Relaxed structures: WMo4As4P

Biaxial strain was applied to WMo4As4P in the (001) plane. Positive strain is tensile. Indices refer to the conventional cell of the ordered crystal (Cm). The atoms and the rest of the lattice relaxed, so that the only stress is the imposed one.

WMo4As4P (Cm), relaxed in PBEsol (VASP):
{"group": "Cm", "cell": {"a": 14.389, "b": 3.292, "c": 6.601, "beta": 96.59}, "sites": [["As", "2a", 0.0348, 0, 0.6314], ["As", "2a", 0.2315, 0, 0.4379], ["As", "2a", 0.3355, 0.5, 0.8355], ["As", "2a", 0.4312, 0, 0.2286], ["Mo", "2a", 0.0054, 0, 0.0022], ["Mo", "2a", 0.0993, 0.5, 0.3888], ["Mo", "2a", 0.199, 0, 0.813], ["Mo", "2a", 0.2962, 0.5, 0.1976], ["P", "2a", 0.134, 0.5, 0.0339], ["W", "2a", 0.4, 0, 0.5978]]}

WMo4As4P (Cm), relaxed in LDA (SIESTA):
{"group": "Cm", "cell": {"a": 14.388, "b": 3.285, "c": 6.594, "beta": 96.67}, "sites": [["As", "2a", 0.0347, 0, 0.6314], ["As", "2a", 0.2314, 0, 0.4384], ["As", "2a", 0.3358, 0.5, 0.8354], ["As", "2a", 0.4309, 0, 0.2285], ["Mo", "2a", 0.0059, 0, 0.0025], ["Mo", "2a", 0.0992, 0.5, 0.3878], ["Mo", "2a", 0.199, 0, 0.8141], ["Mo", "2a", 0.2957, 0.5, 0.1973], ["P", "2a", 0.134, 0.5, 0.0339], ["W", "2a", 0.4, 0, 0.5975]]}

WMo4As4P (Cm), +0.8% biaxial strain in the (001) plane, relaxed in PBEsol (VASP):
{"group": "Cm", "cell": {"a": 14.504, "b": 3.318, "c": 6.565, "beta": 96.78}, "sites": [["As", "2a", 0.0344, 0, 0.6308], ["As", "2a", 0.2314, 0, 0.4374], ["As", "2a", 0.3353, 0.5, 0.835], ["As", "2a", 0.4312, 0, 0.228], ["Mo", "2a", 0.0055, 0, 0.0026], ["Mo", "2a", 0.0996, 0.5, 0.3895], ["Mo", "2a", 0.1989, 0, 0.8133], ["Mo", "2a", 0.2964, 0.5, 0.1984], ["P", "2a", 0.1339, 0.5, 0.0335], ["W", "2a", 0.4001, 0, 0.5983]]}

WMo4As4P (Cm), +0.8% biaxial strain in the (001) plane, relaxed in LDA (SIESTA):
{"group": "Cm", "cell": {"a": 14.503, "b": 3.311, "c": 6.556, "beta": 96.87}, "sites": [["As", "2a", 0.0344, 0, 0.6307], ["As", "2a", 0.2313, 0, 0.4379], ["As", "2a", 0.3356, 0.5, 0.8348], ["As", "2a", 0.4309, 0, 0.2278], ["Mo", "2a", 0.0061, 0, 0.0029], ["Mo", "2a", 0.0994, 0.5, 0.3885], ["Mo", "2a", 0.1988, 0, 0.8144], ["Mo", "2a", 0.296, 0.5, 0.1981], ["P", "2a", 0.134, 0.5, 0.0334], ["W", "2a", 0.4001, 0, 0.5981]]}

WMo4As4P (Cm), +1.6% biaxial strain in the (001) plane, relaxed in PBEsol (VASP):
{"group": "Cm", "cell": {"a": 14.619, "b": 3.345, "c": 6.529, "beta": 96.95}, "sites": [["As", "2a", 0.0341, 0, 0.6302], ["As", "2a", 0.2313, 0, 0.4369], ["As", "2a", 0.3351, 0.5, 0.8344], ["As", "2a", 0.4312, 0, 0.2274], ["Mo", "2a", 0.0057, 0, 0.003], ["Mo", "2a", 0.0998, 0.5, 0.3901], ["Mo", "2a", 0.1987, 0, 0.8136], ["Mo", "2a", 0.2966, 0.5, 0.1991], ["P", "2a", 0.1339, 0.5, 0.033], ["W", "2a", 0.4002, 0, 0.5989]]}

WMo4As4P (Cm), +1.6% biaxial strain in the (001) plane, relaxed in LDA (SIESTA):
{"group": "Cm", "cell": {"a": 14.618, "b": 3.338, "c": 6.519, "beta": 97.05}, "sites": [["As", "2a", 0.034, 0, 0.6301], ["As", "2a", 0.2312, 0, 0.4374], ["As", "2a", 0.3354, 0.5, 0.8342], ["As", "2a", 0.4309, 0, 0.2271], ["Mo", "2a", 0.0063, 0, 0.0034], ["Mo", "2a", 0.0997, 0.5, 0.3892], ["Mo", "2a", 0.1987, 0, 0.8148], ["Mo", "2a", 0.2962, 0.5, 0.1988], ["P", "2a", 0.134, 0.5, 0.0329], ["W", "2a", 0.4002, 0, 0.5987]]}

WMo4As4P (Cm), +2.4% biaxial strain in the (001) plane, relaxed in PBEsol (VASP):
{"group": "Cm", "cell": {"a": 14.734, "b": 3.371, "c": 6.494, "beta": 97.11}, "sites": [["As", "2a", 0.0338, 0, 0.6295], ["As", "2a", 0.2312, 0, 0.4364], ["As", "2a", 0.3349, 0.5, 0.8339], ["As", "2a", 0.4313, 0, 0.2268], ["Mo", "2a", 0.0058, 0, 0.0034], ["Mo", "2a", 0.1001, 0.5, 0.3908], ["Mo", "2a", 0.1985, 0, 0.814], ["Mo", "2a", 0.2968, 0.5, 0.1998], ["P", "2a", 0.134, 0.5, 0.0326], ["W", "2a", 0.4003, 0, 0.5994]]}

WMo4As4P (Cm), +2.4% biaxial strain in the (001) plane, relaxed in LDA (SIESTA):
{"group": "Cm", "cell": {"a": 14.733, "b": 3.364, "c": 6.483, "beta": 97.2}, "sites": [["As", "2a", 0.0337, 0, 0.6294], ["As", "2a", 0.2311, 0, 0.4368], ["As", "2a", 0.3353, 0.5, 0.8337], ["As", "2a", 0.431, 0, 0.2265], ["Mo", "2a", 0.0064, 0, 0.0039], ["Mo", "2a", 0.1, 0.5, 0.3898], ["Mo", "2a", 0.1985, 0, 0.8153], ["Mo", "2a", 0.2963, 0.5, 0.1996], ["P", "2a", 0.134, 0.5, 0.0324], ["W", "2a", 0.4003, 0, 0.5992]]}

WMo4As4P (Cm), +2.4% biaxial strain in the (001) plane, other dimensions held, relaxed in PBEsol (VASP):
{"group": "Cm", "cell": {"a": 14.734, "b": 3.371, "c": 6.603, "beta": 96.74}, "sites": [["As", "2a", 0.034, 0, 0.6306], ["As", "2a", 0.2313, 0, 0.4369], ["As", "2a", 0.3353, 0.5, 0.8344], ["As", "2a", 0.4313, 0, 0.228], ["Mo", "2a", 0.0058, 0, 0.0032], ["Mo", "2a", 0.0998, 0.5, 0.3896], ["Mo", "2a", 0.1986, 0, 0.8137], ["Mo", "2a", 0.2965, 0.5, 0.1985], ["P", "2a", 0.134, 0.5, 0.0333], ["W", "2a", 0.4001, 0, 0.5985]]}

WMo4As4P (Cm), +2.4% biaxial strain in the (001) plane, other dimensions held, relaxed in LDA (SIESTA):
{"group": "Cm", "cell": {"a": 14.733, "b": 3.364, "c": 6.596, "beta": 96.83}, "sites": [["As", "2a", 0.0339, 0, 0.6306], ["As", "2a", 0.2313, 0, 0.4374], ["As", "2a", 0.3357, 0.5, 0.8342], ["As", "2a", 0.431, 0, 0.2278], ["Mo", "2a", 0.0064, 0, 0.0036], ["Mo", "2a", 0.0996, 0.5, 0.3885], ["Mo", "2a", 0.1986, 0, 0.815], ["Mo", "2a", 0.296, 0.5, 0.1981], ["P", "2a", 0.1341, 0.5, 0.0332], ["W", "2a", 0.4001, 0, 0.5983]]}
